Relaxed structures: CoPdNi4

In CoPdNi4, a fraction x of the Pd atoms was replaced by Pt. Every composition used one cell of 12 atoms with 2 of these sites, and the atoms and the lattice relaxed.

CoPdNi4 (P2/m), spin-polarized, relaxed in r2SCAN+rVV10 (doubtful: the cells may be in different spin or electronic states, so their differences needn't come from the stated change):
{"group": "P2/m", "cell": {"a": 3.606, "b": 3.602, "c": 5.533, "beta": 109.0}, "sites": [["Co", "1a", 0, 0, 0], ["Ni", "2m", 0.3298, 0, 0.6596], ["Ni", "2n", 0.1711, 0.5, 0.3423], ["Pd", "1e", 0.5, 0.5, 0]]}

CoPdNi4 (started in P2/m), spin-polarized, relaxed in HSE06 (doubtful: it relaxed to a cell whose proportions differ from the given one's by over 8%):
{"group": "Cmmm", "cell": {"a": 3.84, "b": 10.912, "c": 3.482}, "sites": [["Co", "2a", 0, 0, 0], ["Ni", "4i", 0, 0.326, 0], ["Ni", "4j", 0, 0.1692, 0.5], ["Pd", "2c", 0, 0.5, 0.5]]}

Co2PdPtNi8 (C2/m), spin-polarized, relaxed in r2SCAN:
{"group": "C2/m", "cell": {"a": 7.174, "b": 7.176, "c": 5.637, "beta": 108.53}, "sites": [["Co", "4e", 0.25, 0.25, 0], ["Ni", "4i", 0.1642, 0, 0.6572], ["Ni", "4i", 0.1642, 0.5, 0.6562], ["Ni", "8j", 0.085, 0.25, 0.3398], ["Pd", "2b", 0, 0.5, 0], ["Pt", "2a", 0, 0, 0]]}

Co2PdPtNi8 (C2/m), spin-polarized, relaxed in r2SCAN+rVV10:
{"group": "C2/m", "cell": {"a": 7.148, "b": 7.143, "c": 5.619, "beta": 108.53}, "sites": [["Co", "4e", 0.25, 0.25, 0], ["Ni", "4i", 0.1642, 0.5, 0.6564], ["Ni", "4i", 0.1643, 0, 0.6573], ["Ni", "8j", 0.0849, 0.2501, 0.3398], ["Pd", "2b", 0, 0.5, 0], ["Pt", "2a", 0, 0, 0]]}

CoPtNi4 (P2/m), spin-polarized, relaxed in r2SCAN:
{"group": "P2/m", "cell": {"a": 3.587, "b": 3.583, "c": 5.66, "beta": 108.44}, "sites": [["Co", "1a", 0, 0, 0], ["Ni", "2m", 0.3301, 0, 0.6602], ["Ni", "2n", 0.1712, 0.5, 0.3425], ["Pt", "1e", 0.5, 0.5, 0]]}

CoPtNi4 (P2/m), spin-polarized, relaxed in PBEsol (doubtful: it relaxed to a cell whose proportions differ from the given one's by over 8%):
{"group": "P2/m", "cell": {"a": 3.567, "b": 3.573, "c": 5.6, "beta": 108.55}, "sites": [["Co", "1a", 0, 0, 0], ["Ni", "2m", 0.3306, 0, 0.6611], ["Ni", "2n", 0.1704, 0.5, 0.3408], ["Pt", "1e", 0.5, 0.5, 0]]}

CoPtNi4 (P2/m), spin-polarized, relaxed in r2SCAN+rVV10:
{"group": "P2/m", "cell": {"a": 3.576, "b": 3.57, "c": 5.638, "beta": 108.46}, "sites": [["Co", "1a", 0, 0, 0], ["Ni", "2m", 0.33, 0, 0.6601], ["Ni", "2n", 0.1712, 0.5, 0.3425], ["Pt", "1e", 0.5, 0.5, 0]]}

CoPtNi4 (P2/m), spin-polarized, relaxed in HSE06 (doubtful: it relaxed to a cell whose proportions differ from the given one's by over 8%):
{"group": "P2/m", "cell": {"a": 3.825, "b": 3.51, "c": 5.767, "beta": 109.35}, "sites": [["Co", "1a", 0, 0, 0], ["Ni", "2m", 0.3267, 0, 0.6535], ["Ni", "2n", 0.1694, 0.5, 0.3387], ["Pt", "1e", 0.5, 0.5, 0]]}
